Relaxed structures from a DFT study of La on Pb's site in Pb2ZrTiO6 (R3m)

They can include metastable forms and reference structures, such as a clean host or a free molecule. Learned potentials proposed many of the starting structures, and made any amorphous part.

A periodic cell (LaO36Pb11Ti6Zr6, charge +1), relaxed in r2SCAN:
60
Lattice="5.7339 -6.621 -4.7477 -2.867 8.2762 -4.7477 5.7339 6.621 4.7477" pbc="T T T"
O 4.186 2.437 -7.661
Ti 2.875 1.647 -6.287
O 5.735 -1.678 -5.278
O 4.298 0.821 -5.327
O 2.862 3.319 -5.341
O 1.414 5.814 -5.276
O 4.318 5.818 -5.273
O 7.238 5.913 -5.3
Pb 2.859 -1.609 -4.763
Pb 5.719 3.285 -4.773
Pb 2.877 8.251 -4.757
Zr 5.735 -0.007 -3.858
Zr 2.863 4.947 -3.859
Zr 8.601 4.944 -3.857
O 5.724 1.76 -2.88
O 4.374 4.066 -2.86
O 7.07 4.096 -2.863
O 8.621 6.746 -2.919
O 1.5 9 -2.868
O 4.227 9.014 -2.872
O 7.275 9.034 -2.927
O 4.185 -0.833 -2.835
O 7.266 -0.842 -2.831
O 1.364 4.042 -2.832
O 2.868 6.693 -2.842
Pb 8.607 1.655 -2.451
Pb 5.692 6.628 -2.475
Pb 5.771 -3.32 -2.426
Pb 2.885 1.661 -2.45
Pb 0.018 6.62 -2.436
Ti 2.875 -1.653 -1.489
Ti 8.607 -1.646 -1.489
Ti 0.007 3.302 -1.479
Ti 5.733 3.296 -1.502
Ti 2.853 8.283 -1.499
O 2.717 0.007 -0.559
O 8.719 0.012 -0.564
O 4.291 2.453 -0.568
O 7.175 2.464 -0.575
O 5.714 4.953 -0.573
O 4.277 7.444 -0.557
O 7.17 7.448 -0.589
O 2.866 9.957 -0.585
O 4.243 12.511 -0.553
O 1.37 2.374 -0.542
O 10.092 2.377 -0.548
O 1.437 7.44 -0.547
Pb 2.887 5.013 -0.016
Pb 5.75 9.89 -0.001
Zr 5.735 6.619 0.83
Zr 2.885 1.666 0.887
Zr 8.592 1.671 0.888
O 2.864 3.417 1.905
O 8.585 3.42 1.902
O 7.203 5.738 1.906
O 4.25 5.754 1.911
O 5.727 8.336 1.909
O 4.382 10.69 1.907
Pb 5.762 3.363 2.304
La 5.739 6.619 4.606

A periodic cell (LaO36Pb11Ti6Zr6, charge +1), relaxed in r2SCAN:
60
Lattice="5.7339 -6.621 -4.7477 -2.867 8.2762 -4.7477 5.7339 6.621 4.7477" pbc="T T T"
O 4.207 2.437 -7.607
Ti 2.869 1.651 -6.266
O 5.743 -1.662 -5.314
O 4.276 0.835 -5.283
O 2.855 3.289 -5.28
O 1.438 5.819 -5.317
O 4.324 5.755 -5.287
O 7.173 5.796 -5.299
Pb 2.873 -1.611 -4.798
Pb 5.732 3.323 -4.796
Zr 5.768 -0.021 -3.877
Zr 8.602 4.947 -3.861
Zr 2.868 5.003 -3.864
O 4.15 -0.733 -2.883
O 5.591 1.738 -2.878
O 1.408 4.02 -2.864
O 4.298 3.983 -2.862
O 7.064 4.048 -2.878
O 8.59 6.708 -2.856
O 1.514 9.04 -2.867
O 4.224 9.071 -2.861
O 7.239 -0.878 -2.824
O 2.888 6.726 -2.831
O 7.224 9.042 -2.844
La 2.877 1.635 -2.524
Pb 5.774 -3.346 -2.405
Pb 8.612 1.653 -2.411
Pb 0.007 6.682 -2.428
Pb 5.75 6.693 -2.439
Ti 8.608 -1.657 -1.484
Ti 2.865 -1.649 -1.502
Ti 0.019 3.304 -1.51
Ti 5.72 3.308 -1.512
Ti 2.872 8.294 -1.498
O 2.855 0.035 -0.592
O 7.142 2.44 -0.587
O 10.062 2.436 -0.586
O 1.468 2.482 -0.591
O 4.277 2.46 -0.585
O 5.708 4.959 -0.569
O 2.864 9.962 -0.587
O 4.297 12.446 -0.564
O 8.593 -0.01 -0.533
O 7.206 7.449 -0.517
O 1.43 7.481 -0.544
O 4.319 7.504 -0.545
Pb 5.756 0.032 -0.051
Pb 2.866 4.94 -0.04
Pb 5.741 9.926 -0.046
Zr 2.872 1.652 0.864
Zr 8.605 1.685 0.875
Zr 5.706 6.601 0.866
O 2.866 3.414 1.873
O 8.612 3.459 1.855
O 4.208 5.764 1.915
O 7.288 5.847 1.877
O 5.877 8.363 1.864
O 4.395 10.666 1.87
Pb 5.715 3.304 2.336
Pb 5.723 6.601 4.687

A periodic cell (LaO36Pb11Ti6Zr6, charge +1), relaxed in r2SCAN:
60
Lattice="5.7339 -6.621 -4.7477 -2.867 8.2762 -4.7477 5.7339 6.621 4.7477" pbc="T T T"
O 4.114 2.605 -7.565
Ti 2.879 1.686 -6.231
O 5.563 -1.64 -5.28
O 4.379 5.661 -5.264
O 7.216 5.949 -5.271
O 1.489 5.97 -5.298
O 4.295 0.996 -5.206
O 2.668 3.303 -5.228
Pb 2.864 -1.574 -4.803
Pb 0.007 3.348 -4.805
Pb 5.732 3.351 -4.798
Zr 5.762 0.012 -3.864
Zr 2.862 5.03 -3.852
Zr 8.588 4.978 -3.841
O 3.027 -3.129 -2.861
O 4.065 -0.561 -2.861
O 0.335 1.798 -2.883
O 5.813 1.764 -2.85
O 1.434 8.966 -2.852
O 7.138 -1.003 -2.8
O 4.178 3.852 -2.835
O 6.956 4.236 -2.85
O 1.246 4.309 -2.838
O 8.716 6.732 -2.824
O 3.006 6.758 -2.821
O 7.124 8.943 -2.826
O 4.145 9.227 -2.836
La 2.877 1.65 -2.534
Pb 0.059 6.63 -2.452
Pb 5.749 -3.285 -2.408
Pb 8.555 1.704 -2.423
Pb 5.779 6.76 -2.449
Ti 2.836 -1.628 -1.476
Ti 8.588 -1.611 -1.46
Ti -0.003 3.33 -1.487
Ti 5.706 3.348 -1.486
Ti 2.869 8.316 -1.487
O 2.707 0.065 -0.566
O 10.117 2.35 -0.564
O 4.337 2.366 -0.565
O 1.518 2.643 -0.574
O 2.695 9.981 -0.559
O 8.439 0.014 -0.501
O 7.188 2.603 -0.547
O 5.542 4.972 -0.516
O 7.252 7.349 -0.504
O 1.483 7.384 -0.538
O 4.359 7.644 -0.513
O 4.36 12.366 -0.515
Pb 5.736 0.086 -0.057
Pb 2.875 4.952 -0.045
Zr 2.848 1.673 0.887
Zr 8.592 1.728 0.893
Zr 5.695 6.638 0.885
O 3.037 3.446 1.885
O 7.188 5.735 1.908
O 4.12 5.944 1.945
O 4.275 10.539 1.898
Pb 5.67 3.32 2.326
Pb 5.702 6.618 4.706

A periodic cell (LaO36Pb11Ti6Zr6, charge +1), relaxed in r2SCAN:
60
Lattice="5.7339 -6.621 -4.7477 -2.867 8.2762 -4.7477 5.7339 6.621 4.7477" pbc="T T T"
O 4.209 2.256 -7.574
Ti 2.872 1.676 -6.278
O 5.713 -1.649 -5.388
O 2.744 3.307 -5.337
O 4.163 5.875 -5.303
O 1.221 5.731 -5.158
O 6.987 5.719 -5.188
O 3.955 0.794 -4.982
Pb 5.901 3.404 -4.984
Pb 2.953 -1.585 -4.88
Pb 0.13 3.335 -4.946
Zr 5.769 0 -3.923
Zr 2.899 4.987 -3.91
Zr 8.617 4.997 -3.889
O 1.638 -0.671 -2.962
O 1.467 8.975 -2.951
O 4.288 -1.103 -2.87
O 7.237 -0.916 -2.898
O 1.426 3.781 -2.896
O 4.295 3.929 -2.92
O 7.076 3.884 -2.898
O 7.169 8.989 -2.919
O 4.21 8.904 -2.842
O 5.429 1.547 -2.659
O 2.64 6.554 -2.659
O 8.385 6.586 -2.671
La 2.925 1.679 -2.636
Pb 8.771 1.765 -2.577
Pb 0.209 6.738 -2.597
Pb 5.9 6.778 -2.576
Pb 5.849 -3.173 -2.525
Ti 0 3.324 -1.559
Ti 5.717 3.317 -1.574
Ti 2.854 -1.655 -1.521
Ti 8.597 -1.622 -1.521
Ti 2.881 8.275 -1.542
O 2.908 0.05 -0.68
O 8.596 -0.004 -0.586
O 4.129 2.582 -0.555
O 5.666 4.947 -0.605
O 1.215 7.632 -0.556
O 2.754 9.971 -0.637
O 4.13 12.575 -0.578
O 1.275 2.361 -0.518
O 6.954 2.358 -0.479
O 9.93 2.547 -0.543
O 6.951 7.632 -0.541
O 4.066 7.407 -0.404
Pb 5.747 0.153 -0.272
Pb 2.994 4.954 -0.149
Zr 2.838 1.659 0.827
Zr 8.552 1.7 0.829
Zr 5.711 6.6 0.815
O 4.354 10.639 1.83
O 4.26 5.558 1.913
O 2.705 3.302 1.978
O 8.359 3.361 1.962
O 5.554 8.234 1.998
Pb 5.773 3.339 2.261
Pb 5.698 6.768 4.562

A periodic cell (LaO78Pb25Ti13Zr13, charge +1), relaxed in r2SCAN:
130
Lattice="11.4679 -3.3105 4.7477 8.6009 1.6552 -9.4954 2.867 8.2762 9.4954" pbc="T T T"
O 9.949 2.45 -7.608
Ti 8.599 1.659 -6.26
O 7.2 0.835 -5.274
O 12.885 0.85 -5.309
O 15.77 0.833 -5.318
O 10.012 0.852 -5.28
O 8.594 3.283 -5.273
Pb 11.458 3.301 -4.799
Zr 11.493 -0.014 -3.877
Zr 17.203 0.009 -3.865
Zr 8.602 4.994 -3.873
O 15.675 -0.866 -2.874
O 18.714 -0.876 -2.859
O 5.874 1.741 -2.877
O 11.337 1.739 -2.876
O 17.199 1.767 -2.869
O 7.151 4.004 -2.875
O 10.038 3.985 -2.873
O 12.777 4.064 -2.889
O 12.978 -0.885 -2.85
La 8.608 1.649 -2.547
Pb 14.369 1.659 -2.422
Pb 11.48 6.657 -2.423
Ti 14.335 -1.651 -1.492
Ti 5.75 3.305 -1.502
Ti 11.457 3.303 -1.499
Ti 17.201 3.316 -1.498
O 2.839 -0.002 -0.559
O 8.595 0.044 -0.604
O 14.34 0.004 -0.568
O 4.322 2.453 -0.588
O 7.205 2.469 -0.603
O 10 2.46 -0.602
O 12.881 2.458 -0.576
O 15.757 2.487 -0.579
O 18.628 2.474 -0.564
O 11.429 4.96 -0.584
O 17.197 4.975 -0.57
O 12.885 7.44 -0.574
O 10.037 7.468 -0.564
Pb 5.73 0.007 -0.037
Pb 11.479 0.013 -0.037
Pb 17.218 -0.009 -0.047
Pb 8.6 4.966 -0.036
Pb 14.337 4.966 -0.026
Zr 14.348 1.648 0.885
Zr 2.873 1.663 0.882
Zr 8.601 1.658 0.878
Zr 11.462 6.617 0.884
Zr 17.197 6.634 0.884
O 11.485 -1.552 1.888
O 4.381 0.779 1.882
O 7.075 0.775 1.871
O 10.13 0.781 1.875
O 12.83 0.777 1.889
O 15.885 0.753 1.858
O 2.868 3.423 1.87
O 8.595 3.418 1.876
O 14.351 3.405 1.878
O 20.07 3.416 1.89
O 12.983 5.729 1.87
O 15.678 5.749 1.881
O 18.716 5.746 1.874
O 7.253 5.755 1.889
O 9.941 5.75 1.883
O 11.476 8.373 1.885
Pb 8.604 -1.642 2.32
Pb 14.294 -1.646 2.326
Pb 5.742 3.317 2.319
Pb 11.471 3.311 2.318
Pb 17.188 3.346 2.327
Pb 8.601 8.27 2.313
Pb 14.341 8.286 2.312
Ti 5.737 0.008 3.248
Ti 14.327 4.964 3.249
Ti 11.465 0.012 3.254
Ti 8.6 4.964 3.253
Ti 20.071 4.975 3.253
O 10.034 -0.826 4.182
O 12.911 -0.821 4.177
O 5.735 1.667 4.172
O 11.469 1.661 4.191
O 17.23 1.653 4.166
O 7.161 4.141 4.186
O 10.034 4.131 4.175
O 12.9 4.127 4.176
O 15.771 4.14 4.174
O 4.306 4.153 4.174
O 18.626 4.16 4.182
O 8.618 6.626 4.188
O 14.305 6.625 4.181
O 20.062 6.634 4.179
Pb 8.6 1.67 4.715
Pb 14.318 1.669 4.718
Pb 5.713 6.602 4.721
Pb 11.464 6.644 4.695
Pb 17.23 6.616 4.721
Zr 5.716 3.302 5.631
Zr 11.463 3.333 5.635
Zr 17.206 3.31 5.628
Zr 8.573 8.265 5.622
O 7.243 2.438 6.63
O 9.943 2.45 6.631
O 12.976 2.438 6.63
O 15.671 2.454 6.624
O 5.721 5.059 6.629
O 11.473 5.112 6.607
O 17.212 5.067 6.628
O 4.368 7.388 6.629
O 7.072 7.4 6.643
O 10.158 7.509 6.622
O 12.754 7.537 6.614
Pb 11.472 0.014 7.058
Pb 8.568 4.942 7.074
Pb 14.364 4.937 7.072
Ti 14.335 1.657 7.994
Ti 5.727 6.626 8.004
Ti 11.465 6.638 7.989
O 12.905 0.811 8.927
O 14.328 3.319 8.922
O 7.151 5.785 8.933
O 10.022 5.822 8.913
O 12.911 5.829 8.908
O 15.781 5.778 8.932
O 18.657 5.815 8.929
Pb 11.464 3.336 9.474
Zr 14.331 4.982 10.374
O 12.808 4.101 11.367
O 8.581 6.724 11.383
Pb 14.336 4.97 14.215

A periodic cell (LaO36Pb11Ti6Zr6, charge +1), relaxed in r2SCAN:
60
Lattice="5.7339 -6.621 -4.7477 -2.867 8.2762 -4.7477 5.7339 6.621 4.7477" pbc="T T T"
O 4.109 2.591 -7.565
Ti 2.901 1.682 -6.242
O 5.585 -1.65 -5.289
O 2.633 3.315 -5.251
O 4.365 5.673 -5.281
O 7.211 5.937 -5.283
O 1.468 5.959 -5.302
O 4.243 1.021 -5.138
Pb 0.048 3.343 -4.825
Pb 5.793 3.314 -4.821
Zr 5.763 0.001 -3.89
Zr 2.905 5.007 -3.879
Zr 8.618 4.979 -3.849
O 3.028 -3.141 -2.872
O 4.09 -0.58 -2.851
O 0.337 1.787 -2.9
O 5.867 1.756 -2.866
O 4.186 3.825 -2.853
O 6.966 4.245 -2.866
O 1.254 4.3 -2.866
O 1.431 8.982 -2.872
O 7.12 8.954 -2.851
O 7.155 -1.004 -2.827
O 2.892 6.739 -2.831
O 8.639 6.735 -2.82
O 4.134 9.195 -2.845
La 2.863 1.628 -2.557
Pb 0.22 6.607 -2.513
Pb 5.886 6.725 -2.478
Pb 5.714 -3.295 -2.426
Pb 8.545 1.693 -2.446
Ti 2.832 -1.633 -1.489
Ti 8.586 -1.614 -1.478
Ti -0.012 3.329 -1.5
Ti 5.708 3.333 -1.504
Ti 2.897 8.321 -1.499
O 2.707 0.058 -0.579
O 4.345 2.345 -0.59
O 10.125 2.346 -0.564
O 1.52 2.637 -0.593
O 7.197 2.6 -0.562
O 1.456 7.4 -0.561
O 2.682 9.979 -0.567
O 8.444 0.009 -0.523
O 5.555 4.956 -0.532
O 7.221 7.352 -0.533
O 4.331 7.622 -0.512
O 4.346 12.371 -0.524
Pb 5.723 0.075 -0.075
Pb 2.87 4.944 -0.059
Pb 8.585 5.036 -0.065
Zr 2.839 1.668 0.865
Zr 8.574 1.718 0.879
Zr 5.688 6.63 0.863
O 3.045 3.437 1.865
O 7.202 5.74 1.879
O 4.134 5.921 1.937
O 4.279 10.532 1.894
Pb 5.631 3.338 2.303
Pb 5.686 6.624 4.684

A periodic cell (LaO78Pb25Ti13Zr13, charge +1), relaxed in r2SCAN:
130
Lattice="11.4679 -3.3105 4.7477 8.6009 1.6552 -9.4954 2.867 8.2762 9.4954" pbc="T T T"
O 9.888 2.573 -7.584
Ti 8.603 1.663 -6.242
O 7.239 0.744 -5.279
O 12.927 0.777 -5.308
O 10.041 0.957 -5.232
O 8.464 3.276 -5.244
Pb 11.479 3.26 -4.8
Zr 11.501 -0.027 -3.872
Zr 17.209 0.016 -3.855
Zr 8.614 4.994 -3.87
O 18.655 -0.975 -2.854
O 15.625 -0.761 -2.861
O 9.839 -0.637 -2.871
O 11.512 1.734 -2.865
O 6.026 1.753 -2.887
O 17.309 1.775 -2.866
O 9.963 3.853 -2.869
O 7.062 4.17 -2.865
O 12.716 4.181 -2.878
O 12.933 -0.982 -2.844
La 8.619 1.633 -2.55
Pb 14.354 1.632 -2.423
Pb 11.524 6.664 -2.43
Ti 14.336 -1.655 -1.483
Ti 5.751 3.303 -1.495
Ti 11.464 3.305 -1.491
Ti 17.197 3.315 -1.493
O 8.513 0.037 -0.592
O 14.234 0.002 -0.559
O 4.378 2.374 -0.582
O 10.06 2.371 -0.593
O 15.809 2.405 -0.572
O 7.259 2.554 -0.601
O 12.927 2.553 -0.555
O 18.676 2.569 -0.56
O 11.33 4.96 -0.578
O 17.102 4.981 -0.563
O 12.938 7.352 -0.569
O 10.088 7.563 -0.557
O 2.734 0 -0.543
Pb 17.238 0.003 -0.055
Pb 5.731 0.013 -0.033
Pb 11.484 0.033 -0.04
Pb 8.609 4.957 -0.034
Pb 14.333 4.974 -0.028
Zr 2.869 1.663 0.892
Zr 8.607 1.656 0.88
Zr 14.361 1.659 0.893
Zr 11.464 6.622 0.889
Zr 17.196 6.632 0.888
O 11.599 -1.554 1.894
O 15.819 0.645 1.872
O 4.336 0.704 1.88
O 10.084 0.694 1.882
O 7.031 0.867 1.878
O 12.791 0.87 1.893
O 2.989 3.43 1.874
O 8.708 3.418 1.871
O 14.471 3.416 1.885
O 20.164 3.419 1.9
O 12.913 5.626 1.875
O 7.189 5.654 1.904
O 18.657 5.661 1.88
O 9.881 5.859 1.883
O 15.599 5.885 1.889
O 11.604 8.379 1.89
Pb 8.595 -1.647 2.324
Pb 14.274 -1.597 2.315
Pb 5.741 3.314 2.318
Pb 11.475 3.325 2.315
Pb 17.255 3.304 2.321
Pb 14.366 8.241 2.304
Pb 8.608 8.279 2.317
Ti 5.739 0.007 3.255
Ti 11.459 0.02 3.258
Ti 8.598 4.972 3.258
Ti 14.348 4.953 3.258
Ti 20.088 4.977 3.259
O 10.087 -0.902 4.189
O 7.208 -0.739 4.188
O 12.964 -0.723 4.185
O 17.142 1.649 4.184
O 5.636 1.665 4.181
O 11.375 1.66 4.201
O 12.959 4.045 4.186
O 7.221 4.054 4.196
O 18.679 4.08 4.191
O 4.358 4.247 4.18
O 10.087 4.22 4.173
O 15.823 4.233 4.182
O 8.52 6.623 4.201
O 14.2 6.628 4.185
O 19.959 6.637 4.188
Pb 11.473 -3.305 4.727
Pb 8.607 1.686 4.713
Pb 14.314 1.67 4.72
Pb 5.706 6.608 4.723
Pb 11.464 6.641 4.692
Pb 17.258 6.595 4.719
Zr 5.72 3.302 5.636
Zr 11.463 3.34 5.637
Zr 17.213 3.309 5.633
Zr 8.571 8.267 5.632
O 12.912 2.339 6.636
O 7.193 2.358 6.638
O 9.891 2.555 6.635
O 15.611 2.57 6.629
O 5.828 5.058 6.632
O 11.587 5.114 6.613
O 17.333 5.068 6.633
O 4.311 7.291 6.631
O 10.102 7.409 6.63
O 7.02 7.499 6.659
Pb 11.483 0.034 7.052
Pb 8.555 4.947 7.07
Pb 14.368 4.923 7.062
Ti 14.341 1.656 8.006
Ti 5.731 6.646 8.01
Ti 11.465 6.635 8
O 12.958 0.731 8.936
O 14.234 3.317 8.931
O 10.071 5.749 8.929
O 15.828 5.695 8.937
O 7.194 5.878 8.942
O 12.952 5.9 8.922
O 18.696 5.898 8.946
Pb 11.456 3.333 9.473
Zr 14.326 4.987 10.377
O 12.75 4.202 11.378
O 8.681 6.726 11.39

A periodic cell (LaO78Pb25Ti13Zr13, charge +1), relaxed in r2SCAN:
130
Lattice="11.4679 -3.3105 4.7477 8.6009 1.6552 -9.4954 2.867 8.2762 9.4954" pbc="T T T"
O 9.994 2.33 -7.569
Ti 8.589 1.65 -6.243
O 15.666 0.725 -5.304
O 7.054 0.98 -5.29
O 12.783 0.96 -5.312
O 8.673 3.304 -5.287
O 9.829 0.769 -5.132
Pb 11.441 3.296 -4.813
Zr 11.476 -0.02 -3.877
Zr 17.192 0.016 -3.867
Zr 8.582 4.991 -3.865
O 15.743 -1.006 -2.863
O 13.04 -0.769 -2.857
O 18.753 -0.777 -2.874
O 5.621 1.741 -2.869
O 7.22 3.834 -2.875
O 12.822 3.937 -2.881
O 10.095 4.101 -2.874
O 11.175 1.708 -2.84
O 17.04 1.756 -2.845
La 8.606 1.675 -2.57
Pb 14.36 1.672 -2.431
Pb 11.467 6.648 -2.411
Ti 14.311 -1.65 -1.487
Ti 5.716 3.305 -1.505
Ti 11.441 3.303 -1.49
Ti 17.188 3.299 -1.491
O 8.719 0.039 -0.615
O 14.43 -0.003 -0.556
O 7.103 2.347 -0.599
O 12.802 2.372 -0.554
O 4.23 2.571 -0.566
O 9.918 2.569 -0.585
O 15.675 2.594 -0.567
O 11.509 4.956 -0.574
O 17.283 4.976 -0.568
O 12.799 7.538 -0.563
O 2.939 -0.018 -0.533
O 18.54 2.395 -0.534
O 9.954 7.38 -0.532
Pb 5.727 0.027 -0.056
Pb 17.194 -0.025 -0.059
Pb 11.462 0.019 -0.04
Pb 8.591 4.962 -0.038
Pb 14.335 4.975 -0.039
Zr 2.844 1.655 0.892
Zr 8.584 1.653 0.871
Zr 14.33 1.656 0.892
Zr 11.451 6.62 0.902
O 11.311 -1.559 1.893
O 7.114 0.644 1.866
O 12.889 0.653 1.904
O 4.426 0.91 1.888
O 10.178 0.901 1.877
O 15.941 0.896 1.87
O 2.682 3.417 1.88
O 8.429 3.401 1.874
O 14.223 3.4 1.897
O 19.925 3.406 1.918
O 9.99 5.619 1.89
O 15.727 5.653 1.876
O 13.018 5.806 1.875
O 7.287 5.851 1.901
O 18.76 5.853 1.875
O 11.322 8.36 1.929
Pb 8.635 -1.665 2.309
Pb 14.283 -1.641 2.318
Pb 5.73 3.31 2.305
Pb 11.437 3.333 2.31
Pb 17.144 3.361 2.317
Pb 8.59 8.317 2.31
Pb 14.453 8.258 2.264
Ti 5.731 0.01 3.248
Ti 11.447 0.016 3.26
Ti 8.571 4.976 3.256
Ti 14.302 4.965 3.254
Ti 20.053 4.964 3.262
O 12.816 -0.931 4.196
O 9.945 -0.717 4.178
O 17.324 1.646 4.173
O 5.823 1.654 4.182
O 11.564 1.651 4.208
O 4.214 4.034 4.176
O 9.941 4.013 4.175
O 15.692 4.054 4.188
O 7.088 4.229 4.198
O 12.826 4.23 4.197
O 18.552 4.256 4.2
O 8.712 6.61 4.211
O 14.396 6.638 4.163
O 20.147 6.635 4.179
Pb 8.581 1.697 4.704
Pb 14.29 1.661 4.714
Pb 5.693 6.607 4.716
Pb 17.236 6.601 4.714
Pb 11.46 6.66 4.69
Zr 5.686 3.304 5.63
Zr 11.443 3.333 5.638
Zr 17.187 3.301 5.63
Zr 8.548 8.263 5.626
O 9.971 2.347 6.633
O 15.708 2.33 6.627
O 7.274 2.547 6.631
O 5.539 5.056 6.629
O 11.25 5.105 6.616
O 17.038 5.053 6.637
O 12.881 7.276 6.64
O 4.424 7.523 6.637
O 10.259 7.7 6.589
O 13.008 2.557 6.651
O 7.127 7.269 6.661
Pb 8.581 4.901 7.041
Pb 14.368 4.97 7.043
Pb 11.487 -0.004 7.056
Ti 14.315 1.664 7.997
Ti 5.716 6.621 8.01
Ti 11.46 6.628 7.991
O 12.82 0.918 8.94
O 14.428 3.308 8.941
O 12.785 5.693 8.95
O 18.542 5.688 8.947
O 15.675 5.897 8.927
O 9.919 5.961 8.91
O 7.045 5.669 8.953
Pb 11.475 3.322 9.47
Zr 8.601 4.974 10.358
Zr 14.316 4.975 10.379
O 12.855 3.986 11.385
O 8.366 6.714 11.385
Pb 14.329 4.953 14.222

A periodic cell (LaO36Pb11Ti6Zr6, charge +1), relaxed in r2SCAN:
60
Lattice="5.7339 -6.621 -4.7477 -2.867 8.2762 -4.7477 5.7339 6.621 4.7477" pbc="T T T"
O 4.167 2.615 -7.625
Ti 2.826 1.663 -6.256
O 4.368 0.868 -5.391
O 5.811 -1.622 -5.256
O 7.112 5.809 -5.267
O 1.379 5.871 -5.289
O 4.268 5.866 -5.303
O 3.011 3.297 -5.169
O 1.621 0.873 -5.091
Pb 5.601 3.295 -4.861
Zr 5.715 0.018 -3.921
Zr 2.793 5.031 -3.94
Zr 8.53 4.957 -3.891
O 4.069 -0.658 -2.895
O 5.396 1.854 -2.933
O 8.67 6.775 -2.871
O 4.197 9.24 -2.86
O 7.101 4.053 -2.838
O -1.264 4.268 -2.849
O 4.41 4.331 -2.834
O 2.976 6.8 -2.814
O 1.527 4.114 -2.702
O 1.503 9.195 -2.71
O 7.205 9.156 -2.684
O 7.129 -0.609 -2.646
La 2.748 1.597 -2.615
Pb 5.526 6.535 -2.561
Pb 5.933 -3.428 -2.546
Pb 8.515 1.496 -2.505
Pb -0.209 6.498 -2.545
Ti 8.637 -1.666 -1.534
Ti 2.868 -1.626 -1.516
Ti -0.054 3.29 -1.55
Ti 5.701 3.326 -1.549
Ti 2.799 8.292 -1.539
O 2.782 0.098 -0.559
O 7.045 2.407 -0.609
O 1.424 2.54 -0.575
O 10.034 2.52 -0.555
O 4.16 2.623 -0.621
O 4.427 7.613 -0.583
O 5.787 4.995 -0.521
O 3.049 10.015 -0.54
O 4.258 12.57 -0.544
O 8.519 0.01 -0.435
Pb 2.684 4.76 -0.375
O 1.537 7.58 -0.394
Pb 5.995 0 -0.238
Pb 5.551 9.819 -0.216
Pb 0.137 -0.07 -0.136
Pb 8.479 5.043 -0.075
Zr 5.625 6.597 0.844
Zr 2.931 1.656 0.862
Zr 8.669 1.673 0.872
O 2.696 3.523 1.837
O 8.458 3.516 1.849
O 5.822 8.459 1.849
O 7.202 5.948 1.941
O 4.143 5.918 2.004
Pb 5.9 3.189 2.235

A periodic cell (LaO36Pb11Ti6Zr6, charge +1), relaxed in HSE06:
60
Lattice="5.7339 -6.621 -4.7477 -2.867 8.2762 -4.7477 5.7339 6.621 4.7477" pbc="T T T"
O 4.208 2.434 -7.624
Pb 2.912 4.932 -7.135
Ti 2.87 1.652 -6.253
O 5.74 -1.668 -5.326
O 4.272 0.837 -5.304
O 2.856 3.281 -5.295
O 1.432 5.823 -5.329
O 4.326 5.757 -5.303
O 7.168 5.797 -5.313
Pb 2.873 -1.613 -4.759
Pb 5.73 3.317 -4.761
Zr 5.767 -0.014 -3.868
Zr 2.868 5.002 -3.856
Zr 8.603 4.948 -3.85
O 4.148 -0.733 -2.896
O 5.589 1.737 -2.888
O 1.407 4.019 -2.877
O 4.297 3.983 -2.872
O 7.061 4.054 -2.89
O 8.59 6.703 -2.87
O 1.511 9.041 -2.88
O 7.224 9.043 -2.86
O 4.222 9.072 -2.876
O 7.233 -0.883 -2.838
O 2.886 6.721 -2.843
La 2.882 1.639 -2.515
Pb 8.612 1.658 -2.387
Pb 0.009 6.684 -2.412
Pb 5.753 6.705 -2.421
Ti 8.61 -1.652 -1.466
Ti 2.865 -1.647 -1.482
Ti 0.02 3.307 -1.492
Ti 5.721 3.309 -1.493
Ti 2.874 8.289 -1.483
O 2.854 0.034 -0.609
O 10.062 2.444 -0.599
O 1.466 2.484 -0.61
O 4.278 2.462 -0.6
O 7.14 2.45 -0.599
O 5.706 4.953 -0.583
O 1.433 7.478 -0.562
O 4.314 7.503 -0.56
O 2.861 9.953 -0.598
O 4.302 12.444 -0.579
O 8.593 -0.016 -0.548
O 7.208 7.449 -0.539
Pb 5.759 0.038 -0.01
Pb 2.867 4.935 0.005
Pb 5.743 9.921 -0.012
Zr 2.87 1.65 0.876
Zr 8.607 1.682 0.889
Zr 5.708 6.605 0.875
O 2.866 3.409 1.865
O 8.612 3.454 1.851
O 4.21 5.763 1.899
O 7.288 5.851 1.863
O 5.883 8.362 1.854
O 4.392 10.664 1.858
Pb 5.721 3.303 2.351
Pb 5.722 6.605 4.729

A periodic cell (LaO36Pb11Ti6Zr6, net moment 1 μB), relaxed in HSE06:
60
Lattice="5.7339 -6.621 -4.7477 -2.867 8.2762 -4.7477 5.7339 6.621 4.7477" pbc="T T T"
O 4.202 2.479 -7.61
Pb 2.927 4.923 -7.135
Ti 2.867 1.634 -6.251
O 1.449 5.837 -5.35
O 5.695 -1.693 -5.306
O 4.236 0.837 -5.273
O 2.822 3.28 -5.295
O 4.333 5.737 -5.314
O 7.169 5.876 -5.284
Pb 5.799 3.27 -4.76
Pb 2.876 -1.582 -4.747
Zr 5.772 -0.01 -3.865
Zr 2.867 4.964 -3.876
Zr 8.597 4.944 -3.84
O 4.114 -0.699 -2.886
O 5.599 1.74 -2.869
O 0.186 1.75 -2.911
O 4.278 3.966 -2.859
O 1.369 4.067 -2.867
O 7.038 4.092 -2.869
O 2.877 6.683 -2.885
O 8.602 6.741 -2.868
O 7.21 9.041 -2.859
O 1.507 9.058 -2.879
O 4.241 9.148 -2.906
O 7.214 -0.908 -2.83
La 2.892 1.612 -2.513
Pb 8.591 1.655 -2.395
Pb 0.084 6.657 -2.382
Pb 5.733 6.705 -2.404
Pb 2.867 11.513 -2.369
Ti 2.893 8.284 -1.555
Ti 8.614 -1.651 -1.462
Ti 2.869 -1.644 -1.482
Ti 0.025 3.307 -1.499
Ti 5.705 3.315 -1.488
O 2.853 0.048 -0.598
O 8.549 -0.001 -0.558
O 10.067 2.417 -0.63
O 1.479 2.5 -0.616
O 4.285 2.457 -0.591
O 7.147 2.471 -0.614
O 5.685 4.953 -0.564
O 4.379 7.513 -0.555
O 4.317 12.482 -0.558
O 1.314 7.444 -0.519
O 7.218 7.422 -0.538
O 2.803 10.073 -0.544
Pb 5.779 0.019 -0.016
Pb 2.87 4.966 0.012
Pb 5.693 9.898 -0.021
Pb 2.867 14.848 -0.005
Zr 2.865 1.659 0.872
Zr 8.631 1.703 0.87
Zr 5.697 6.605 0.877
O 8.62 3.475 1.848
O 2.895 3.422 1.864
O 4.179 5.813 1.902
O 7.288 5.869 1.877
O 4.378 10.648 1.865
